Relaxed structures: VSiSb

Films of VSiSb with (100) faces were cut to different thicknesses. Each has the bulk's composition, and bare surfaces. Indices refer to the conventional cell of the ordered crystal (P4/nmm). The in-plane lattice was held at the bulk's, and all atoms relaxed.

VSiSb (P4/nmm), relaxed in PBEsol:
{"group": "P4/nmm", "origin": 2, "cell": {"a": 3.521, "c": 7.757}, "sites": [["Sb", "2c", 0.25, 0.25, 0.3767], ["Si", "2a", 0.25, 0.75, 0], ["V", "2c", 0.25, 0.25, 0.7632]]}

VSiSb (P4/nmm), relaxed in r2SCAN+rVV10:
{"group": "P4/nmm", "origin": 2, "cell": {"a": 3.534, "c": 7.78}, "sites": [["Sb", "2c", 0.25, 0.25, 0.377], ["Si", "2a", 0.25, 0.75, 0], ["V", "2c", 0.25, 0.25, 0.7635]]}

The (100) surface of VSiSb (P4/nmm), 3.5 Å film, spin-polarized, relaxed in r2SCAN:
6
Lattice="3.5423 0 0 0 7.806 0 0 0 14.7604" pbc="T T F"
Sb 1.771 4.616 6.426
Si 0 0.057 6.554
V 1.771 1.843 6.658
V 0 5.963 8.103
Si 1.771 7.749 8.206
Sb 0 3.19 8.334

The (100) surface of VSiSb (P4/nmm), 3.5 Å film, spin-polarized, relaxed in PBEsol:
6
Lattice="3.5206 0 0 0 7.7567 0 0 0 14.7604" pbc="T T F"
Sb 1.76 4.618 6.407
Si 0 0.092 6.576
V 1.76 1.857 6.7
V 0 5.9 8.061
Si 1.76 7.665 8.184
Sb 0 3.139 8.353

The (100) surface of VSiSb (P4/nmm), 3.5 Å film, spin-polarized, relaxed in r2SCAN+rVV10:
6
Lattice="3.5336 0 0 0 7.7798 0 0 0 14.7604" pbc="T T F"
Sb 1.767 4.608 6.428
Si 0 0.052 6.552
V 1.767 1.839 6.649
V 0 5.941 8.112
Si 1.767 7.728 8.209
Sb 0 3.172 8.332

The (100) surface of VSiSb (P4/nmm), 5.3 Å film, spin-polarized, relaxed in r2SCAN:
9
Lattice="3.5423 0 0 0 7.806 0 0 0 16.5208" pbc="T T F"
Sb 1.771 4.925 6.346
Si 0 7.78 6.538
V 1.771 1.806 6.631
Sb 0 3.11 8.26
V 0 5.908 8.26
Si 1.771 7.705 8.26
V 1.771 1.806 9.889
Si 0 7.78 9.983
Sb 1.771 4.925 10.175

The (100) surface of VSiSb (P4/nmm), 5.3 Å film, spin-polarized, relaxed in PBEsol:
9
Lattice="3.5206 0 0 0 7.7567 0 0 0 16.5208" pbc="T T F"
Sb 1.76 4.785 6.404
Si 0 0.063 6.551
V 1.76 1.817 6.656
Sb 0 3.044 8.26
V 0 5.868 8.26
Si 1.76 7.698 8.26
V 1.76 1.817 9.865
Si 0 0.063 9.969
Sb 1.76 4.785 10.116

The (100) surface of VSiSb (P4/nmm), 5.3 Å film, spin-polarized, relaxed in r2SCAN+rVV10:
9
Lattice="3.5336 0 0 0 7.7798 0 0 0 16.5208" pbc="T T F"
Sb 1.767 4.905 6.349
Si 0 7.753 6.534
V 1.767 1.805 6.628
Sb 0 3.095 8.26
V 0 5.887 8.26
Si 1.767 7.683 8.26
V 1.767 1.805 9.893
Si 0 7.753 9.987
Sb 1.767 4.905 10.172

The (100) surface of VSiSb (P4/nmm), 7.0 Å film, spin-polarized, relaxed in r2SCAN:
12
Lattice="3.5423 0 0 0 7.806 0 0 0 18.2811" pbc="T T F"
Sb 1.771 4.882 6.373
V 1.771 1.75 6.587
Si 0 7.727 6.565
Sb 0 3.045 8.128
V 0 5.905 8.274
Si 1.771 7.741 8.263
Si 0 0.065 10.019
V 1.771 1.901 10.007
Sb 1.771 4.761 10.153
Si 1.771 0.079 11.716
V 0 6.056 11.694
Sb 0 2.924 11.908

The (100) surface of VSiSb (P4/nmm), 7.0 Å film, spin-polarized, relaxed in PBEsol:
12
Lattice="3.5206 0 0 0 7.7567 0 0 0 18.2811" pbc="T T F"
Sb 1.76 4.81 6.39
V 1.76 1.766 6.62
Si 0 7.745 6.563
Sb 0 3.011 8.168
V 0 5.868 8.276
Si 1.76 7.708 8.262
Si 0 0.049 10.019
V 1.76 1.889 10.005
Sb 1.76 4.746 10.113
Si 1.76 0.012 11.718
V 0 5.99 11.662
Sb 0 2.946 11.891

The (100) surface of VSiSb (P4/nmm), 7.0 Å film, spin-polarized, relaxed in r2SCAN+rVV10:
12
Lattice="3.5336 0 0 0 7.7798 0 0 0 18.2811" pbc="T T F"
Sb 1.767 4.862 6.377
V 1.767 1.751 6.585
Si 0 7.701 6.561
Sb 0 3.032 8.136
V 0 5.883 8.277
Si 1.767 7.717 8.263
Si 0 0.063 10.019
V 1.767 1.897 10.004
Sb 1.767 4.748 10.145
Si 1.767 0.079 11.72
V 0 6.029 11.696
Sb 0 2.918 11.904

The (100) surface of VSiSb (P4/nmm), 8.8 Å film, spin-polarized, relaxed in r2SCAN:
15
Lattice="3.5423 0 0 0 7.806 0 0 0 20.0415" pbc="T T F"
Sb 1.771 4.885 6.355
Si 0 7.791 6.535
V 1.771 1.791 6.585
Sb 0 3.034 8.168
V 0 5.932 8.247
Si 1.771 7.773 8.26
Si 0 0.032 10.021
V 1.771 1.869 10.021
Sb 1.771 4.85 10.021
V 0 5.932 11.795
Si 1.771 7.773 11.781
Sb 0 3.034 11.874
V 1.771 1.791 13.457
Si 0 7.791 13.506
Sb 1.771 4.885 13.687

The (100) surface of VSiSb (P4/nmm), 8.8 Å film, spin-polarized, relaxed in PBEsol:
15
Lattice="3.5206 0 0 0 7.7567 0 0 0 20.0415" pbc="T T F"
Sb 1.76 4.787 6.394
Si 0 0.042 6.553
V 1.76 1.796 6.644
Sb 0 3.008 8.202
V 0 5.889 8.259
Si 1.76 7.736 8.26
Si 0 0.018 10.021
V 1.76 1.85 10.021
Sb 1.76 4.83 10.021
Sb 0 3.008 11.84
V 0 5.889 11.783
Si 1.76 7.736 11.782
V 1.76 1.796 13.397
Si 0 0.042 13.489
Sb 1.76 4.787 13.648

The (100) surface of VSiSb (P4/nmm), 8.8 Å film, spin-polarized, relaxed in r2SCAN+rVV10:
15
Lattice="3.5336 0 0 0 7.7798 0 0 0 20.0415" pbc="T T F"
Sb 1.767 4.869 6.36
Si 0 7.761 6.532
V 1.767 1.789 6.585
Sb 0 3.023 8.175
V 0 5.91 8.253
Si 1.767 7.748 8.262
Si 0 0.031 10.021
V 1.767 1.867 10.021
Sb 1.767 4.831 10.021
V 0 5.91 11.789
Si 1.767 7.748 11.78
Sb 0 3.023 11.867
V 1.767 1.789 13.457
Si 0 7.761 13.509
Sb 1.767 4.869 13.681
